Relaxed structures: NbWCN

Biaxial strain was applied to NbWCN in the (0001) plane. Positive strain is tensile. The atoms and the rest of the lattice relaxed, so that the only stress is the imposed one.

NbWCN (P3m1), -1.2% biaxial strain in the (0001) plane, relaxed in PBE (VASP):
{"group": "P3m1", "cell": {"a": 2.927, "c": 17.321}, "sites": [["C", "1b", "1/3", "2/3", 0.3299], ["C", "1b", "1/3", "2/3", 0.5015], ["C", "1b", "1/3", "2/3", 0.6756], ["N", "1b", "1/3", "2/3", 0.1577], ["N", "1b", "1/3", "2/3", 0.8372], ["N", "1b", "1/3", "2/3", 0.9981], ["Nb", "1c", "2/3", "1/3", 0.2494], ["Nb", "1c", "2/3", "1/3", 0.4168], ["Nb", "1c", "2/3", "1/3", 0.5837], ["W", "1c", "2/3", "1/3", 0.0809], ["W", "1c", "2/3", "1/3", 0.752], ["W", "1c", "2/3", "1/3", 0.9172]]}

NbWCN (P3m1), +1.2% biaxial strain in the (0001) plane, relaxed in PBE (VASP):
{"group": "P3m1", "cell": {"a": 2.999, "c": 17.132}, "sites": [["C", "1b", "1/3", "2/3", 0.3293], ["C", "1b", "1/3", "2/3", 0.5016], ["C", "1b", "1/3", "2/3", 0.6761], ["N", "1b", "1/3", "2/3", 0.1572], ["N", "1b", "1/3", "2/3", 0.8378], ["N", "1b", "1/3", "2/3", 0.998], ["Nb", "1c", "2/3", "1/3", 0.2491], ["Nb", "1c", "2/3", "1/3", 0.4165], ["Nb", "1c", "2/3", "1/3", 0.584], ["W", "1c", "2/3", "1/3", 0.0807], ["W", "1c", "2/3", "1/3", 0.7522], ["W", "1c", "2/3", "1/3", 0.9175]]}

NbWCN (P3m1), +2.4% biaxial strain in the (0001) plane, relaxed in PBE (VASP):
{"group": "P3m1", "cell": {"a": 3.034, "c": 17.049}, "sites": [["C", "1b", "1/3", "2/3", 0.3291], ["C", "1b", "1/3", "2/3", 0.5016], ["C", "1b", "1/3", "2/3", 0.6762], ["N", "1b", "1/3", "2/3", 0.157], ["N", "1b", "1/3", "2/3", 0.8381], ["N", "1b", "1/3", "2/3", 0.998], ["Nb", "1c", "2/3", "1/3", 0.249], ["Nb", "1c", "2/3", "1/3", 0.4164], ["Nb", "1c", "2/3", "1/3", 0.5841], ["W", "1c", "2/3", "1/3", 0.0807], ["W", "1c", "2/3", "1/3", 0.7521], ["W", "1c", "2/3", "1/3", 0.9177]]}

NbWCN (P3m1), +2.4% biaxial strain in the (0001) plane, other dimensions held, relaxed in PBE (VASP):
{"group": "P3m1", "cell": {"a": 3.034, "c": 17.223}, "sites": [["C", "1b", "1/3", "2/3", 0.3292], ["C", "1b", "1/3", "2/3", 0.5017], ["C", "1b", "1/3", "2/3", 0.6765], ["N", "1b", "1/3", "2/3", 0.1564], ["N", "1b", "1/3", "2/3", 0.8382], ["N", "1b", "1/3", "2/3", 0.9978], ["Nb", "1c", "2/3", "1/3", 0.2492], ["Nb", "1c", "2/3", "1/3", 0.4166], ["Nb", "1c", "2/3", "1/3", 0.584], ["W", "1c", "2/3", "1/3", 0.0805], ["W", "1c", "2/3", "1/3", 0.7521], ["W", "1c", "2/3", "1/3", 0.9175]]}
